Relaxed structures: Cd5HgSe5Te

In Cd5HgSe5Te, one Cd atom in 15 (site 5 of 5) was replaced by Ag, In or Sb. All runs used one cell of 36 atoms, in which the atoms and the lattice relaxed.

Cd5HgSe5Te (Cm), relaxed in r2SCAN:
{"group": "Cm", "cell": {"a": 16.24, "b": 4.399, "c": 10.456, "beta": 105.46}, "sites": [["Cd", "2a", 0.1088, 0.5, 0.7248], ["Cd", "2a", 0.2185, 0, 0.4532], ["Cd", "2a", 0.2759, 0, 0.0419], ["Cd", "2a", 0.388, 0.5, 0.775], ["Cd", "2a", 0.4536, 0.5, 0.3952], ["Hg", "2a", 0.0558, 0.5, 0.11], ["Se", "2a", 0.0152, 0, 0.657], ["Se", "2a", 0.072, 0, 0.2629], ["Se", "2a", 0.1804, 0.5, 0.983], ["Se", "2a", 0.2334, 0.5, 0.602], ["Se", "2a", 0.4034, 0, 0.9249], ["Te", "2a", 0.3467, 0, 0.3184]]}

Ag substituting for Cd (site 5 of 5) in Cd5HgSe5Te (Cm), 1 in 15, relaxed in r2SCAN:
36
Lattice="-2.7806 0 10.0517 -8.1195 -6.5803 0.0134 8.1195 -6.5803 -0.0134" pbc="T T T"
Cd 4.382 -8.775 0.402
Cd -3.775 -6.58 0.425
Cd 4.382 -4.385 0.402
Hg 0.53 -10.955 1.042
Hg 0.53 -2.205 1.042
Hg 0.594 -6.58 1.119
Se 0.441 -8.785 2.648
Se -7.662 -6.58 2.624
Se 0.441 -4.376 2.648
Te -3.372 -10.984 3.212
Te -3.366 -6.58 3.212
Te -3.372 -2.177 3.212
Cd -1.841 -8.784 3.992
Cd 6.328 -6.58 3.983
Cd -1.841 -4.376 3.992
Cd 2.288 -8.748 4.572
Cd -5.835 -6.58 4.56
Cd 2.288 -4.413 4.572
Se -5.983 -8.776 6.057
Se 2.11 -6.58 6.063
Se -5.983 -4.384 6.057
Se -1.578 -8.784 6.622
Se -9.697 -6.58 6.624
Se -1.578 -4.376 6.622
Cd -0.233 -10.995 7.275
Cd -0.238 -6.58 7.274
Cd -0.233 -2.166 7.275
Ag 4.155 -6.58 7.721
Cd -3.97 -8.789 7.825
Cd -3.97 -4.372 7.825
Se -4.161 -10.999 9.267
Se -4.149 -6.58 9.316
Se -4.161 -2.162 9.267
Se -7.938 -8.78 9.902
Se 0.186 -6.58 9.888
Se -7.938 -4.381 9.902

Ag substituting for Cd (site 5 of 5) in Cd5HgSe5Te (Cm), 1 in 15, relaxed in PBEsol:
36
Lattice="-2.7572 0 9.9639 -8.0426 -6.5174 0.0157 8.0426 -6.5174 -0.0157" pbc="T T T"
Cd 4.347 -8.693 0.394
Cd -3.738 -6.517 0.419
Cd 4.347 -4.342 0.394
Hg 0.528 -10.848 1.041
Hg 0.528 -2.187 1.041
Hg 0.591 -6.517 1.109
Se 0.432 -8.699 2.625
Se -7.594 -6.517 2.603
Se 0.432 -4.336 2.625
Te -3.344 -10.882 3.181
Te -3.337 -6.517 3.18
Te -3.344 -2.153 3.181
Cd -1.831 -8.702 3.958
Cd 6.264 -6.517 3.951
Cd -1.831 -4.333 3.958
Cd 2.265 -8.662 4.53
Cd -5.778 -6.517 4.518
Cd 2.265 -4.373 4.53
Se -5.928 -8.692 6.004
Se 2.107 -6.517 6.02
Se -5.928 -4.342 6.004
Se -1.564 -8.7 6.564
Se -9.629 -6.517 6.578
Se -1.564 -4.335 6.564
Cd -0.232 -10.894 7.208
Cd -0.23 -6.517 7.206
Cd -0.232 -2.141 7.208
Ag 4.11 -6.517 7.661
Cd -3.936 -8.707 7.758
Cd -3.936 -4.328 7.758
Se -4.118 -10.909 9.178
Se -4.11 -6.517 9.236
Se -4.118 -2.126 9.178
Se -7.869 -8.697 9.818
Se 0.182 -6.517 9.801
Se -7.869 -4.338 9.818

In substituting for Cd (site 5 of 5) in Cd5HgSe5Te (Cm), 1 in 15, relaxed in r2SCAN:
36
Lattice="-2.7695 0 10.1275 -8.1302 -6.6246 0.0016 8.1302 -6.6246 -0.0016" pbc="T T T"
Cd 4.374 -8.829 0.396
Cd -3.727 -6.625 0.405
Cd 4.374 -4.42 0.396
Hg 0.617 -6.625 1.117
Hg 0.684 -11.03 1.209
Hg 0.684 -2.219 1.209
Se 0.434 -8.798 2.682
Se -7.717 -6.625 2.698
Se 0.434 -4.451 2.682
Te -3.378 -11.028 3.204
Te -3.405 -6.625 3.213
Te -3.378 -2.221 3.204
Cd -1.862 -8.814 3.999
Cd 6.239 -6.625 3.99
Cd -1.862 -4.435 3.999
Cd 2.294 -8.868 4.567
Cd -5.859 -6.625 4.594
Cd 2.294 -4.381 4.567
Se -6.018 -8.83 6.099
Se 2.135 -6.625 6.076
Se -6.018 -4.419 6.099
Se -1.588 -8.83 6.646
Se -1.588 -4.419 6.646
Se -9.743 -6.625 6.675
Cd -0.265 -6.625 7.346
Cd -0.246 -11.012 7.352
Cd -0.246 -2.237 7.352
Cd -3.991 -8.83 7.841
Cd -3.991 -4.419 7.841
In 4.118 -6.625 7.854
Se -4.092 -11.073 9.359
Se -4.106 -6.625 9.351
Se -4.092 -2.176 9.359
Se -7.885 -8.829 9.94
Se 0.232 -6.625 9.935
Se -7.885 -4.421 9.94

In substituting for Cd (site 5 of 5) in Cd5HgSe5Te (Cm), 1 in 15, relaxed in PBEsol:
36
Lattice="-2.7455 0 10.0379 -8.0621 -6.5614 0.0009 8.0621 -6.5614 -0.0009" pbc="T T T"
Cd 4.334 -8.748 0.402
Cd -3.697 -6.561 0.406
Cd 4.334 -4.375 0.402
Hg 0.613 -6.561 1.107
Hg 0.655 -10.931 1.176
Hg 0.655 -2.192 1.176
Se 0.434 -8.724 2.649
Se 0.434 -4.399 2.649
Se -7.645 -6.561 2.668
Te -3.346 -10.923 3.178
Te -3.371 -6.561 3.186
Te -3.346 -2.2 3.178
Cd -1.839 -8.731 3.963
Cd 6.194 -6.561 3.957
Cd -1.839 -4.392 3.963
Cd 2.277 -8.785 4.523
Cd 2.277 -4.338 4.523
Cd -5.803 -6.561 4.552
Se -5.963 -8.746 6.045
Se 2.101 -6.561 6.006
Se -5.963 -4.377 6.045
Se -1.574 -8.747 6.587
Se -9.641 -6.561 6.608
Se -1.574 -4.376 6.587
Cd -0.238 -10.907 7.289
Cd -0.26 -6.561 7.28
Cd -0.238 -2.215 7.289
Cd -3.955 -8.741 7.772
In 4.082 -6.561 7.781
Cd -3.955 -4.382 7.772
Se -4.058 -10.948 9.294
Se -4.069 -6.561 9.278
Se -4.058 -2.175 9.294
Se -7.829 -8.742 9.862
Se 0.227 -6.561 9.853
Se -7.829 -4.38 9.862

Sb substituting for Cd (site 5 of 5) in Cd5HgSe5Te (Cm), 1 in 15, relaxed in r2SCAN:
36
Lattice="-2.7875 0 10.0953 -8.241 -6.6045 -0.0143 8.241 -6.6045 0.0143" pbc="T T T"
Cd -3.738 -6.604 0.421
Cd 4.397 -8.768 0.458
Cd 4.397 -4.44 0.458
Hg 0.614 -6.604 1.098
Hg 0.81 -11.02 1.19
Hg 0.81 -2.189 1.19
Se 0.403 -8.805 2.636
Se 0.403 -4.404 2.636
Se -7.764 -6.604 2.68
Te -3.421 -11.044 3.228
Te -3.43 -6.604 3.227
Te -3.421 -2.165 3.228
Cd -1.899 -8.817 3.985
Cd 6.416 -6.604 4.04
Cd -1.899 -4.392 3.985
Cd 2.299 -8.818 4.496
Cd 2.299 -4.391 4.496
Cd -5.913 -6.604 4.603
Se 1.866 -6.604 5.938
Se -6.016 -8.847 6.06
Se -6.016 -4.362 6.06
Se -1.629 -8.868 6.635
Se -9.645 -6.604 6.616
Se -1.629 -4.341 6.635
Cd -0.141 -10.982 7.294
Cd -0.431 -6.604 7.313
Cd -0.141 -2.227 7.294
Cd -4.021 -8.848 7.832
Sb 4.02 -6.604 7.799
Cd -4.021 -4.361 7.832
Se -4.143 -6.604 9.308
Se -4.158 -11.038 9.435
Se -4.158 -2.171 9.435
Se -7.921 -8.806 9.892
Se 0.213 -6.604 9.888
Se -7.921 -4.403 9.892

Sb substituting for Cd (site 5 of 5) in Cd5HgSe5Te (Cm), 1 in 15, relaxed in PBEsol:
36
Lattice="-2.7502 0 10.0204 -8.1372 -6.5576 -0.016 8.1372 -6.5576 0.016" pbc="T T T"
Cd -3.7 -6.558 0.415
Cd 4.339 -8.723 0.453
Cd 4.339 -4.392 0.453
Hg 0.62 -6.558 1.089
Hg 0.753 -10.941 1.177
Hg 0.753 -2.175 1.177
Se 0.42 -8.736 2.618
Se 0.42 -4.379 2.618
Se -7.674 -6.558 2.656
Te -3.367 -10.954 3.195
Te -3.382 -6.558 3.194
Te -3.367 -2.161 3.195
Cd -1.861 -8.746 3.948
Cd -1.861 -4.369 3.948
Cd 6.32 -6.558 4.005
Cd 2.288 -8.771 4.473
Cd 2.288 -4.344 4.473
Cd -5.834 -6.558 4.556
Se 1.892 -6.558 5.893
Se -5.952 -8.769 6.014
Se -5.952 -4.346 6.014
Se -1.596 -8.794 6.575
Se -9.577 -6.558 6.574
Se -1.596 -4.321 6.575
Cd -0.157 -10.905 7.251
Cd -0.391 -6.558 7.256
Cd -0.157 -2.21 7.251
Cd -3.967 -8.761 7.763
Sb 3.987 -6.558 7.769
Cd -3.967 -4.354 7.763
Se -4.082 -6.558 9.248
Se -4.101 -10.903 9.375
Se -4.101 -2.213 9.375
Se -7.841 -8.737 9.826
Se 0.232 -6.558 9.814
Se -7.841 -4.378 9.826
